Crystal record: Pt2NiAl3 (Fmmm)

Pt2NiAl3 was derived from Pt2NiAl3 (P-4m2; itself made from PtAl2 by substitution) by rearranging the Al and Ni atoms into a pattern of space group Fmmm.

Structure relaxed by r2SCAN in the program VASP. Relaxed separately: PBEsol (VASP) and LAK (VASP).

Computing times, on virtual CPUs of a shared Intel Xeon server
Method | k-points | One run
r2SCAN (VASP) | 6×6×6 | 4.2 min on 8 CPUs
PBEsol (VASP) | 6×6×6 | 2.7 min on 2 CPUs
LAK (VASP) | 6×6×6 | 4.5 min on 16 CPUs
One run is the wall time to compute the 12-atom cell from scratch, at fixed geometry with those k-points, plus any analysis of its bands, orbitals and charges, which differs between methods.

The properties listed below are for a state with no moment on Ni. Optical values are for the mean permittivity over polarisations, from direct transitions, broadened by 0.1 eV or more, and lack excitons, local fields and phonons. They have a k-mesh of their own (8×8×8), which can leave them a few per cent off. Free electrons have Gaussian fillings of 0.2 eV here, and an assumed damping of 0.1 eV. In tests on known metals, the reflectance of orange or red light was typically 5 points off, but up to 30 in coloured ones such as copper and gold. In tests on known crystals, the index and extinction at 193 nm were typically 0.1 off, and at times 0.6. The density of states is a broadened average over interpolated bands, and can be 20% or more from the value at the Fermi level itself.

The crystal is orthorhombic (Fmmm). Its primitive cell in extended XYZ format, in Å:
12
Lattice="-4.0917 4.0974 0 -4.0917 -4.0974 0 4.0917 0 5.8937" pbc="T T T"
Al -2.046 2.049 5.891
Al -2.046 -2.049 5.891
Al 0 0 2.928
Al 0 0 0.019
Al -2.046 -2.049 2.949
Al -2.046 2.049 2.949
Ni -4.092 0 2.965
Ni 0 0 5.875
Pt 2.046 0 4.42
Pt -2.046 0 4.42
Pt -4.092 -2.042 1.473
Pt -4.092 2.042 1.473

In r2SCAN another ordering, of space group P-4m2, lies 31 meV/atom lower.

Property | r2SCAN | PBEsol | LAK
Formation energy (eV/atom) | −0.688 | −0.603 | −0.671
Volume per atom (Å³) | 16.47 | 16.37 | 16.83
Reflectance at 589 nm (%) | 63.4 | 63.1 | n/a
Refractive index at 589 nm | 2.67 | 2.63 | n/a
Extinction coefficient at 193 nm | 1.91 | 1.87 | n/a
Density of states within 0.4 eV of E_F (states/eV per atom) | 0.56 | 0.60 | 0.57

It has no band gap in r2SCAN, and the states at the Fermi level are mainly Ni d and Pt d. The machine-learned potential SevenNet-l3i5 has no result, as it relaxes the crystal to another structure. The force field EAM has no result, as its cell changes shape by over a third as it relaxes.